Relaxed structures: Pt3Pd3GeSi2

One point defect at a time was put into Pt3Pd3GeSi2: Pd vacancy; Pt vacancy. The perfect cell has 27 atoms. Its lattice was held, and the atoms relaxed.

A neutral Pd vacancy in Pt3Pd3GeSi2 (P3), 27-atom cell, relaxed in r2SCAN:
26
Lattice="-6.4864 0 -3.6251 3.2432 5.6174 -3.6251 3.2432 -5.6174 -3.6251" pbc="T T T"
Si -0.04 -0.008 -9.048
Pt 1.709 -0.014 -7.28
Ge 0.001 -3.74 -7.244
Pt -0.895 -1.436 -7.171
Pt -0.85 1.455 -7.214
Ge -3.243 1.866 -7.212
Si -0.008 3.738 -7.233
Pd 1.245 2.257 -5.463
Pd -2.122 -3.303 -5.435
Pd 1.396 -2.156 -5.446
Pd 3.91 -0.125 -5.405
Si -0.013 0.024 -5.436
Pd -1.943 3.417 -5.434
Ge -0.01 -3.728 -3.674
Pt -0.879 -1.431 -3.691
Pt 2.391 -4.152 -3.642
Si 3.236 -1.883 -3.62
Pt -4.79 -0.021 -3.619
Pt 1.706 -0.018 -3.597
Pt -0.817 1.488 -3.638
Si 0.003 3.749 -3.645
Pt 2.372 4.154 -3.642
Pd -2.558 -0.104 -1.868
Pd 1.46 -2.145 -1.8
Si 0.008 -0.011 -1.824
Pd 1.29 2.217 -1.785

A neutral Pd vacancy in Pt3Pd3GeSi2 (P3), 27-atom cell, relaxed in PBEsol:
26
Lattice="-6.4852 0 -3.5699 3.2426 5.6164 -3.5699 3.2426 -5.6164 -3.5699" pbc="T T T"
Si -0.035 -0.01 -8.912
Pt 1.715 -0.015 -7.167
Ge 0.001 -3.74 -7.128
Pt -0.895 -1.436 -7.062
Pt -0.845 1.462 -7.106
Ge -3.238 1.867 -7.111
Si -0.009 3.737 -7.125
Pd -2.104 -3.324 -5.357
Pd 1.382 -2.158 -5.361
Si -0.004 0.028 -5.352
Pd 1.252 2.249 -5.376
Pd 3.915 -0.101 -5.322
Pd -1.95 3.416 -5.35
Pt 2.392 -4.15 -3.588
Ge -0.008 -3.726 -3.611
Si 3.239 -1.884 -3.567
Pt -0.884 -1.434 -3.637
Pt -4.785 -0.024 -3.573
Pt -0.817 1.491 -3.58
Si 0.004 3.748 -3.587
Pt 2.367 4.152 -3.584
Pt 1.714 -0.019 -3.536
Pd 1.422 -2.16 -1.777
Pd -2.555 -0.09 -1.839
Si 0.003 -0.013 -1.798
Pd 1.281 2.225 -1.758

A neutral Pt vacancy in Pt3Pd3GeSi2 (P3), 27-atom cell, relaxed in r2SCAN:
26
Lattice="-6.4864 0 -3.6251 3.2432 5.6174 -3.6251 3.2432 -5.6174 -3.6251" pbc="T T T"
Si 0.051 -0.03 -9.085
Pt -0.801 1.455 -7.294
Ge -3.203 1.896 -7.288
Si 3.248 -1.898 -7.208
Si -3.243 -1.824 -7.237
Pt -0.819 -1.471 -7.244
Pt 1.73 -0.042 -7.209
Pd -2.244 -3.343 -5.626
Pd 4.007 0.054 -5.491
Pd -2.531 -0.062 -5.444
Si 0.014 0.001 -5.417
Pd 1.137 2.296 -5.42
Pd -1.837 3.426 -5.441
Pd 4.22 -3.31 -5.267
Pd 1.408 -2.233 -5.265
Si -3.252 -1.904 -3.679
Pt -4.818 -0.043 -3.669
Ge 0.132 -3.789 -3.624
Pt -0.889 -1.518 -3.641
Pt 1.712 0.042 -3.607
Pt -0.854 1.459 -3.568
Ge -3.266 1.843 -3.634
Pt 2.37 4.165 -3.61
Pd 1.394 -2.245 -1.978
Pd -2.53 0.012 -1.755
Si -0.026 -0.037 -1.799

A neutral Pt vacancy in Pt3Pd3GeSi2 (P3), 27-atom cell, relaxed in PBEsol:
26
Lattice="-6.4852 0 -3.5699 3.2426 5.6164 -3.5699 3.2426 -5.6164 -3.5699" pbc="T T T"
Si 0.035 -0.003 -8.959
Pt -0.806 1.466 -7.176
Ge -3.21 1.896 -7.157
Si 3.237 -1.892 -7.102
Si -3.247 -1.83 -7.118
Pt -0.82 -1.463 -7.138
Pt 1.729 -0.019 -7.114
Pd -2.212 -3.354 -5.529
Pd -2.523 -0.056 -5.359
Pd 3.99 0.042 -5.392
Pd -1.849 3.434 -5.356
Si 0.022 0.006 -5.333
Pd 1.163 2.28 -5.333
Pd 4.233 -3.322 -5.191
Pd 1.416 -2.212 -5.21
Ge 0.16 -3.792 -3.591
Si -3.243 -1.901 -3.62
Pt -0.875 -1.528 -3.593
Pt -4.812 -0.045 -3.62
Ge -3.271 1.851 -3.593
Pt 1.707 0.04 -3.532
Pt -0.865 1.465 -3.514
Pt 2.361 4.161 -3.543
Pd 1.381 -2.249 -1.93
Pd -2.542 -0.047 -1.753
Si -0.046 -0.028 -1.76
